Relaxed structures: Hf3V2Se9Te

In Hf3V2Se9Te, one V atom in 6 (next to 6 Se) was replaced by Ga, Nb or Bi. All runs used one cell of 45 atoms, in which the atoms and the lattice relaxed.

Hf3V2Se9Te (P3m1), spin-polarized, relaxed in r2SCAN+D3(BJ):
{"group": "P3m1", "cell": {"a": 3.666, "c": 30.81}, "sites": [["Hf", "1a", 0, 0, 0.0032], ["Hf", "1a", 0, 0, 0.2064], ["Hf", "1a", 0, 0, 0.7999], ["Se", "1b", "1/3", "2/3", 0.0548], ["Se", "1b", "1/3", "2/3", 0.258], ["Se", "1b", "1/3", "2/3", 0.4474], ["Se", "1b", "1/3", "2/3", 0.8516], ["Se", "1c", "2/3", "1/3", 0.1546], ["Se", "1c", "2/3", "1/3", 0.355], ["Se", "1c", "2/3", "1/3", 0.5417], ["Se", "1c", "2/3", "1/3", 0.7481], ["Se", "1c", "2/3", "1/3", 0.9514], ["Te", "1b", "1/3", "2/3", 0.6423], ["V", "1a", 0, 0, 0.401], ["V", "1a", 0, 0, 0.5847]]}

Ga substituting for V (next to 6 Se) in Hf3V2Se9Te (P3m1), 1 in 6, spin-polarized, relaxed in r2SCAN+D3(BJ):
{"group": "P31m", "cell": {"a": 6.402, "c": 30.88}, "sites": [["Ga", "1a", 0, 0, 0.5661], ["Hf", "1a", 0, 0, 0.1996], ["Hf", "1a", 0, 0, 0.7952], ["Hf", "1a", 0, 0, 0.9973], ["Hf", "2b", "1/3", "2/3", 0.1996], ["Hf", "2b", "1/3", "2/3", 0.7951], ["Hf", "2b", "1/3", "2/3", 0.9973], ["Se", "3c", 0, 0.3333, 0.0486], ["Se", "3c", 0, 0.3333, 0.2509], ["Se", "3c", 0, 0.3334, 0.8463], ["Se", "3c", 0, 0.3334, 0.4561], ["Se", "3c", 0, 0.3415, 0.6466], ["Se", "3c", 0, 0.6346, 0.5548], ["Se", "3c", 0, 0.6667, 0.9462], ["Se", "3c", 0, 0.6667, 0.1485], ["Se", "3c", 0, 0.6667, 0.7439], ["Te", "3c", 0, 0.667, 0.3567], ["V", "1a", 0, 0, 0.4142], ["V", "2b", "1/3", "2/3", 0.4139], ["V", "2b", "1/3", "2/3", 0.6099]]}

Ga substituting for V (next to 6 Se) in Hf3V2Se9Te (P3m1), 1 in 6, spin-polarized, relaxed in rVV10:
{"group": "P31m", "cell": {"a": 6.475, "c": 30.926}, "sites": [["Ga", "1a", 0, 0, 0.5635], ["Hf", "1a", 0, 0, 0.1996], ["Hf", "1a", 0, 0, 0.796], ["Hf", "1a", 0, 0, 0.9977], ["Hf", "2b", "1/3", "2/3", 0.1996], ["Hf", "2b", "1/3", "2/3", 0.7958], ["Hf", "2b", "1/3", "2/3", 0.9977], ["Se", "3c", 0, 0.3333, 0.0498], ["Se", "3c", 0, 0.3334, 0.2518], ["Se", "3c", 0, 0.3336, 0.848], ["Se", "3c", 0, 0.3337, 0.4561], ["Se", "3c", 0, 0.3414, 0.6474], ["Se", "3c", 0, 0.6286, 0.5537], ["Se", "3c", 0, 0.6667, 0.9456], ["Se", "3c", 0, 0.6667, 0.1475], ["Se", "3c", 0, 0.6669, 0.7437], ["Te", "3c", 0, 0.6675, 0.3554], ["V", "1a", 0, 0, 0.4136], ["V", "2b", "1/3", "2/3", 0.4127], ["V", "2b", "1/3", "2/3", 0.6104]]}

Nb substituting for V (next to 6 Se) in Hf3V2Se9Te (P3m1), 1 in 6, spin-polarized, relaxed in r2SCAN+D3(BJ):
{"group": "P31m", "cell": {"a": 6.359, "c": 30.951}, "sites": [["Hf", "1a", 0, 0, 0.1996], ["Hf", "1a", 0, 0, 0.795], ["Hf", "1a", 0, 0, 0.9973], ["Hf", "2b", "1/3", "2/3", 0.1996], ["Hf", "2b", "1/3", "2/3", 0.7951], ["Hf", "2b", "1/3", "2/3", 0.9973], ["Nb", "1a", 0, 0, 0.6003], ["Se", "3c", 0, 0.3333, 0.4566], ["Se", "3c", 0, 0.3333, 0.2511], ["Se", "3c", 0, 0.3333, 0.0488], ["Se", "3c", 0, 0.3333, 0.8465], ["Se", "3c", 0, 0.3391, 0.6463], ["Se", "3c", 0, 0.6625, 0.5513], ["Se", "3c", 0, 0.6667, 0.1483], ["Se", "3c", 0, "2/3", 0.946], ["Se", "3c", 0, 0.6667, 0.7437], ["Te", "3c", 0, 0.6667, 0.3567], ["V", "1a", 0, 0, 0.414], ["V", "2b", "1/3", "2/3", 0.4141], ["V", "2b", "1/3", "2/3", 0.5981]]}

Nb substituting for V (next to 6 Se) in Hf3V2Se9Te (P3m1), 1 in 6, spin-polarized, relaxed in rVV10:
{"group": "P31m", "cell": {"a": 6.432, "c": 30.972}, "sites": [["Hf", "1a", 0, 0, 0.1997], ["Hf", "1a", 0, 0, 0.7952], ["Hf", "1a", 0, 0, 0.9975], ["Hf", "2b", "1/3", "2/3", 0.1997], ["Hf", "2b", "1/3", "2/3", 0.7953], ["Hf", "2b", "1/3", "2/3", 0.9975], ["Nb", "1a", 0, 0, 0.6001], ["Se", "3c", 0, 0.3332, 0.4569], ["Se", "3c", 0, 0.3333, 0.0499], ["Se", "3c", 0, 0.3333, 0.8477], ["Se", "3c", 0, 0.3333, 0.2522], ["Se", "3c", 0, 0.3404, 0.647], ["Se", "3c", 0, 0.6608, 0.5505], ["Se", "3c", 0, 0.6667, 0.9451], ["Se", "3c", 0, 0.6667, 0.1474], ["Se", "3c", 0, 0.6668, 0.7429], ["Te", "3c", 0, 0.6668, 0.3557], ["V", "1a", 0, 0, 0.4135], ["V", "2b", "1/3", "2/3", 0.4134], ["V", "2b", "1/3", "2/3", 0.5983]]}

Bi substituting for V (next to 6 Se) in Hf3V2Se9Te (P3m1), 1 in 6, spin-polarized, relaxed in r2SCAN+D3(BJ):
{"group": "P31m", "cell": {"a": 6.436, "c": 30.846}, "sites": [["Bi", "1a", 0, 0, 0.5978], ["Hf", "1a", 0, 0, 0.1997], ["Hf", "1a", 0, 0, 0.7961], ["Hf", "1a", 0, 0, 0.9977], ["Hf", "2b", "1/3", "2/3", 0.1997], ["Hf", "2b", "1/3", "2/3", 0.7956], ["Hf", "2b", "1/3", "2/3", 0.9977], ["Se", "3c", 0, 0.3326, 0.4553], ["Se", "3c", 0, 0.3333, 0.0487], ["Se", "3c", 0, "1/3", 0.2508], ["Se", "3c", 0, 0.334, 0.8467], ["Se", "3c", 0, 0.3806, 0.6467], ["Se", "3c", 0, 0.6157, 0.5499], ["Se", "3c", 0, 0.6667, 0.1488], ["Se", "3c", 0, 0.6667, 0.9468], ["Se", "3c", 0, 0.6676, 0.7448], ["Te", "3c", 0, 0.6665, 0.3564], ["V", "1a", 0, 0, 0.4133], ["V", "2b", "1/3", "2/3", 0.4136], ["V", "2b", "1/3", "2/3", 0.5987]]}

Bi substituting for V (next to 6 Se) in Hf3V2Se9Te (P3m1), 1 in 6, spin-polarized, relaxed in rVV10:
{"group": "P31m", "cell": {"a": 6.519, "c": 30.781}, "sites": [["Bi", "1a", 0, 0, 0.5977], ["Hf", "1a", 0, 0, 0.1999], ["Hf", "1a", 0, 0, 0.7962], ["Hf", "1a", 0, 0, 0.9978], ["Hf", "2b", "1/3", "2/3", 0.1999], ["Hf", "2b", "1/3", "2/3", 0.7956], ["Hf", "2b", "1/3", "2/3", 0.9978], ["Se", "3c", 0, 0.3327, 0.4558], ["Se", "3c", 0, 0.3333, 0.0499], ["Se", "3c", 0, 0.3334, 0.2521], ["Se", "3c", 0, 0.334, 0.8478], ["Se", "3c", 0, 0.383, 0.6477], ["Se", "3c", 0, 0.6128, 0.5489], ["Se", "3c", 0, 0.6667, 0.9458], ["Se", "3c", 0, 0.6667, 0.1479], ["Se", "3c", 0, 0.6678, 0.7438], ["Te", "3c", 0, 0.6667, 0.3555], ["V", "1a", 0, 0, 0.413], ["V", "2b", "1/3", "2/3", 0.4129], ["V", "2b", "1/3", "2/3", 0.5988]]}
